Relaxed structures: NbCo2

In NbCo2, one Nb atom in 8 was replaced by Na or In. All runs used one cell of 24 atoms, in which the atoms and the lattice relaxed.

Na substituting for Nb in NbCo2 (Fd-3m), 1 in 8, spin-polarized, relaxed in PBEsol:
{"group": "P-43m", "cell": {"a": 6.651}, "sites": [["Co", "4e", 0.3755, 0.3755, 0.6245], ["Co", "12i", 0.1289, 0.1289, 0.619], ["Na", "1a", 0, 0, 0], ["Nb", "3c", 0, 0.5, 0.5], ["Nb", "4e", 0.2454, 0.2454, 0.2454]]}

Na substituting for Nb in NbCo2 (Fd-3m), 1 in 8, spin-polarized, relaxed in r2SCAN (doubtful):
{"group": "P-43m", "cell": {"a": 6.789}, "sites": [["Co", "4e", 0.3754, 0.3754, 0.6246], ["Co", "12i", 0.1246, 0.1246, 0.6251], ["Na", "1a", 0, 0, 0], ["Nb", "3c", 0, 0.5, 0.5], ["Nb", "4e", 0.25, 0.25, 0.25]]}

In substituting for Nb in NbCo2 (Fd-3m), 1 in 8, spin-polarized, relaxed in PBEsol:
{"group": "P-43m", "cell": {"a": 6.66}, "sites": [["Co", "4e", 0.3758, 0.3758, 0.6242], ["Co", "12i", 0.1285, 0.1285, 0.6206], ["In", "1a", 0, 0, 0], ["Nb", "3c", 0, 0.5, 0.5], ["Nb", "4e", 0.25, 0.25, 0.25]]}

In substituting for Nb in NbCo2 (Fd-3m), 1 in 8, spin-polarized, relaxed in r2SCAN (doubtful):
{"group": "P-43m", "cell": {"a": 6.796}, "sites": [["Co", "4e", 0.3758, 0.3758, 0.6242], ["Co", "12i", 0.1246, 0.1246, 0.6248], ["In", "1a", 0, 0, 0], ["Nb", "3c", 0, 0.5, 0.5], ["Nb", "4e", 0.2517, 0.2517, 0.2517]]}
